Relaxed structures: Al8Ge

One point defect at a time was put into Al8Ge: Al vacancy (next to 10 Al and 2 Ge); Al vacancy (next to 11 Al and 1 Ge); Ge-on-Al antisite (next to 11 Al and 1 Ge). The perfect cell has 27 atoms. Its lattice was held, and the atoms relaxed.

A neutral Al vacancy (next to 10 Al and 2 Ge) in Al8Ge (I4/mmm), 27-atom cell, relaxed in r2SCAN (VASP):
{"group": "Fmm2", "cell": {"a": 11.728, "b": 12.168, "c": 12.168}, "sites": [["Al", "4a", 0, 0, 0.3314], ["Al", "8c", 0, 0.167, 0.8299], ["Al", "8c", 0, 0.1679, 0.4991], ["Al", "8c", 0, 0.1689, 0.167], ["Al", "8d", 0.1639, 0, 0.8298], ["Al", "8d", 0.1668, 0, 0.1698], ["Al", "16e", 0.165, 0.1665, 0.6676], ["Al", "16e", 0.1666, 0.1683, 0.9998], ["Al", "16e", 0.167, 0.1676, 0.3317], ["Ge", "4a", 0, 0, 0.0009], ["Ge", "8d", 0.1637, 0, 0.5058]]}

A neutral Al vacancy (next to 10 Al and 2 Ge) in Al8Ge (I4/mmm), 27-atom cell, relaxed in PBEsol (GPAW):
{"group": "Fmm2", "cell": {"a": 11.78, "b": 12.277, "c": 12.277}, "sites": [["Al", "4a", 0, 0, 0.332], ["Al", "8c", 0, 0.167, 0.8298], ["Al", "8c", 0, 0.1675, 0.4991], ["Al", "8c", 0, 0.1687, 0.1667], ["Al", "8d", 0.1629, 0, 0.8295], ["Al", "8d", 0.167, 0, 0.1696], ["Al", "16e", 0.1645, 0.1658, 0.6673], ["Al", "16e", 0.1668, 0.1679, 0.9999], ["Al", "16e", 0.1672, 0.1672, 0.332], ["Ge", "4a", 0, 0, 0.0008], ["Ge", "8d", 0.1633, 0, 0.5061]]}

A neutral Al vacancy (next to 11 Al and 1 Ge) in Al8Ge (I4/mmm), 27-atom cell, relaxed in r2SCAN (VASP):
{"group": "Imm2", "cell": {"a": 8.604, "b": 11.728, "c": 8.604}, "sites": [["Al", "2a", 0, 0, 0.6617], ["Al", "4c", 0.1638, 0.5, 0.4994], ["Al", "4c", 0.1683, 0.5, 0.8307], ["Al", "4c", 0.1695, 0.5, 0.1698], ["Al", "4d", 0, 0.3319, 0.6619], ["Al", "4d", 0, 0.3324, 0.3348], ["Al", "8e", 0.1618, 0.163, 0.4961], ["Al", "8e", 0.1672, 0.1658, 0.8316], ["Al", "8e", 0.1698, 0.1657, 0.1693], ["Ge", "2a", 0, 0, 0.0153], ["Ge", "4d", 0, 0.3334, 0.0031]]}

A neutral Al vacancy (next to 11 Al and 1 Ge) in Al8Ge (I4/mmm), 27-atom cell, relaxed in PBEsol (GPAW):
{"group": "Imm2", "cell": {"a": 8.681, "b": 11.78, "c": 8.681}, "sites": [["Al", "2a", 0, 0, 0.6622], ["Al", "4c", 0.1644, 0.5, 0.4996], ["Al", "4c", 0.1684, 0.5, 0.8309], ["Al", "4c", 0.1694, 0.5, 0.1694], ["Al", "4d", 0, 0.3318, 0.6621], ["Al", "4d", 0, 0.3323, 0.3344], ["Al", "8e", 0.1617, 0.1624, 0.4953], ["Al", "8e", 0.1667, 0.1658, 0.8323], ["Al", "8e", 0.1691, 0.1655, 0.1693], ["Ge", "2a", 0, 0, 0.0157], ["Ge", "4d", 0, 0.3334, 0.0031]]}

A neutral Ge-on-Al antisite (next to 11 Al and 1 Ge) in Al8Ge (I4/mmm), 27-atom cell, relaxed in r2SCAN (VASP):
{"group": "Imm2", "cell": {"a": 8.604, "b": 11.728, "c": 8.604}, "sites": [["Al", "2a", 0, 0, 0.6673], ["Al", "4c", 0.1641, 0.5, 0.4991], ["Al", "4c", 0.1662, 0.5, 0.832], ["Al", "4c", 0.1681, 0.5, 0.1693], ["Al", "4d", 0, 0.3319, 0.3357], ["Al", "4d", 0, 0.3335, 0.6637], ["Al", "8e", 0.1664, 0.1679, 0.5025], ["Al", "8e", 0.1676, 0.1641, 0.168], ["Al", "8e", 0.1703, 0.1683, 0.8296], ["Ge", "2a", 0, 0, 0.3454], ["Ge", "2a", 0, 0, 0.9874], ["Ge", "4d", 0, 0.3326, 0]]}

A neutral Ge-on-Al antisite (next to 11 Al and 1 Ge) in Al8Ge (I4/mmm), 27-atom cell, relaxed in PBEsol (GPAW):
{"group": "Imm2", "cell": {"a": 8.681, "b": 11.78, "c": 8.681}, "sites": [["Al", "2a", 0, 0, 0.6677], ["Al", "4c", 0.1641, 0.5, 0.4991], ["Al", "4c", 0.1657, 0.5, 0.8324], ["Al", "4c", 0.1675, 0.5, 0.1691], ["Al", "4d", 0, 0.3317, 0.3353], ["Al", "4d", 0, 0.3334, 0.6639], ["Al", "8e", 0.1665, 0.1674, 0.502], ["Al", "8e", 0.1676, 0.1642, 0.1676], ["Al", "8e", 0.1699, 0.1682, 0.8302], ["Ge", "2a", 0, 0, 0.3427], ["Ge", "2a", 0, 0, 0.9898], ["Ge", "4d", 0, 0.3325, 0.0003]]}
